Relaxed structures: Mo4Te3S5

One point defect at a time was put into Mo4Te3S5: S vacancy (site 5 of 5); Te-on-S antisite (site 5 of 5). The perfect cell has 24 atoms. Its lattice was held, and the atoms relaxed.

Mo4Te3S5 (P1), relaxed in r2SCAN+D3(BJ) (VASP):
24
Lattice="-6.5519 -0.0267 -0.1491 -3.2528 5.6874 -0.1491 1.3451 -2.6813 -13.261" pbc="T T T"
S -6.835 2.044 -11.821
S -5.212 -0.8 -11.676
S -1.932 -0.787 -11.672
S -3.563 2.057 -11.676
Mo -3.579 -1.74 -10.161
Mo -5.264 1.134 -10.231
Mo -1.929 1.117 -10.161
Mo -0.361 -1.696 -10.082
S -6.905 2.084 -8.78
S -2.003 -0.746 -8.631
Te -5.286 -0.759 -8.28
Te -3.637 2.098 -8.28
Te -6.437 3.717 -5.443
Te -1.535 0.887 -5.294
S -4.836 0.885 -4.875
S -3.187 3.742 -4.875
Mo -6.503 1.849 -3.469
Mo -8.121 4.687 -3.55
Mo -4.853 4.706 -3.469
Mo -3.219 1.856 -3.401
S -6.528 3.768 -2.03
S -1.625 0.938 -1.881
Te -4.908 0.927 -1.487
Te -3.258 3.784 -1.487

Mo4Te3S5 (P1), relaxed in PBE+D3(BJ) (VASP):
24
Lattice="-6.4941 -0.0316 -0.1388 -3.2197 5.6398 -0.1388 1.3444 -2.6667 -12.9253" pbc="T T T"
S -6.763 2.014 -11.558
S -5.159 -0.802 -11.427
S -1.906 -0.79 -11.419
S -3.522 2.034 -11.427
Mo -5.201 1.112 -9.964
Mo -3.543 -1.735 -9.899
Mo -1.906 1.101 -9.899
Mo -0.344 -1.692 -9.825
S -6.832 2.054 -8.497
S -1.975 -0.75 -8.359
Te -5.228 -0.762 -7.99
Te -3.591 2.073 -7.99
Te -6.374 3.68 -5.366
Te -1.517 0.876 -5.228
S -4.792 0.876 -4.803
S -3.155 3.712 -4.803
Mo -8.041 4.642 -3.457
Mo -6.444 1.83 -3.373
Mo -4.807 4.666 -3.373
Mo -3.184 1.838 -3.318
S -6.464 3.732 -1.912
S -1.607 0.928 -1.773
Te -4.857 0.913 -1.386
Te -3.219 3.749 -1.386

A neutral S vacancy (site 5 of 5) in Mo4Te3S5 (P1), 24-atom cell, relaxed in r2SCAN+D3(BJ) (VASP):
23
Lattice="-6.5519 -0.0267 -0.1491 -3.2528 5.6874 -0.1491 1.3451 -2.6813 -13.261" pbc="T T T"
S -5.288 -0.763 -11.681
S -1.983 -0.76 -11.675
S -3.632 2.105 -11.682
Mo -5.343 1.181 -10.251
Mo -3.637 -1.705 -10.176
Mo -1.991 1.145 -10.177
Mo -0.423 -1.66 -10.094
S -6.98 2.125 -8.857
S -2.089 -0.698 -8.651
Te -5.329 -0.711 -8.298
Te -3.695 2.114 -8.3
Te -6.381 3.683 -5.428
Te -1.478 0.856 -5.276
S -4.774 0.853 -4.851
S -3.127 3.706 -4.852
Mo -8.061 4.653 -3.531
Mo -6.443 1.814 -3.448
Mo -3.158 1.822 -3.374
Mo -4.793 4.672 -3.449
S -6.468 3.734 -2.013
S -1.564 0.902 -1.859
Te -4.849 0.886 -1.46
Te -3.194 3.755 -1.46

A neutral S vacancy (site 5 of 5) in Mo4Te3S5 (P1), 24-atom cell, relaxed in PBE+D3(BJ) (VASP):
23
Lattice="-6.4941 -0.0316 -0.1388 -3.2197 5.6398 -0.1388 1.3444 -2.6667 -12.9253" pbc="T T T"
S -5.229 -0.766 -11.431
S -1.953 -0.762 -11.414
S -3.589 2.077 -11.431
Mo -5.28 1.159 -9.977
Mo -3.599 -1.709 -9.908
Mo -1.956 1.137 -9.909
Mo -0.399 -1.66 -9.836
S -6.9 2.094 -8.557
S -2.056 -0.702 -8.379
Te -5.266 -0.722 -8.005
Te -3.645 2.086 -8.006
Te -6.32 3.647 -5.363
Te -1.468 0.849 -5.219
S -4.736 0.846 -4.787
S -3.099 3.676 -4.787
Mo -6.39 1.797 -3.361
Mo -7.983 4.61 -3.448
Mo -4.751 4.634 -3.363
Mo -3.13 1.805 -3.297
S -6.407 3.7 -1.905
S -1.551 0.894 -1.76
Te -4.806 0.872 -1.366
Te -3.158 3.724 -1.367

A neutral Te-on-S antisite (site 5 of 5) in Mo4Te3S5 (P1), 24-atom cell, relaxed in r2SCAN+D3(BJ) (VASP):
24
Lattice="-6.5519 -0.0267 -0.1491 -3.2528 5.6874 -0.1491 1.3451 -2.6813 -13.261" pbc="T T T"
Te -6.739 1.985 -12.103
S -5.142 -0.845 -11.59
S -1.871 -0.825 -11.596
S -3.49 2.017 -11.59
Mo -3.513 -1.744 -10.075
Mo -5.157 1.072 -10.14
Mo -1.897 1.056 -10.075
Mo -0.296 -1.735 -10.003
S -6.837 2.042 -8.756
S -1.93 -0.792 -8.538
Te -5.234 -0.8 -8.189
Te -3.575 2.074 -8.189
Te -6.504 3.755 -5.486
Te -1.594 0.923 -5.344
S -4.904 0.924 -4.924
S -3.252 3.786 -4.923
Mo -8.19 4.73 -3.591
Mo -6.574 1.889 -3.52
Mo -3.282 1.896 -3.456
Mo -4.922 4.751 -3.521
S -6.595 3.809 -2.083
S -1.696 0.98 -1.927
Te -4.976 0.988 -1.545
Te -3.344 3.818 -1.545

A neutral Te-on-S antisite (site 5 of 5) in Mo4Te3S5 (P1), 24-atom cell, relaxed in PBE+D3(BJ) (VASP):
24
Lattice="-6.4941 -0.0316 -0.1388 -3.2197 5.6398 -0.1388 1.3444 -2.6667 -12.9253" pbc="T T T"
Te -6.653 1.95 -11.84
S -1.84 -0.828 -11.352
S -5.081 -0.851 -11.349
S -3.441 1.99 -11.348
Mo -5.087 1.046 -9.876
Mo -3.469 -1.741 -9.816
Mo -0.274 -1.733 -9.758
Mo -1.864 1.039 -9.815
S -6.756 2.011 -8.473
S -1.894 -0.798 -8.271
Te -5.176 -0.806 -7.909
Te -3.527 2.049 -7.908
Te -6.444 3.719 -5.4
Te -1.578 0.913 -5.272
S -4.867 0.915 -4.846
S -3.227 3.758 -4.845
Mo -8.117 4.687 -3.49
Mo -6.524 1.871 -3.418
Mo -3.253 1.879 -3.37
Mo -4.883 4.715 -3.42
S -6.538 3.775 -1.962
S -1.686 0.973 -1.813
Te -4.933 0.983 -1.442
Te -3.319 3.782 -1.443
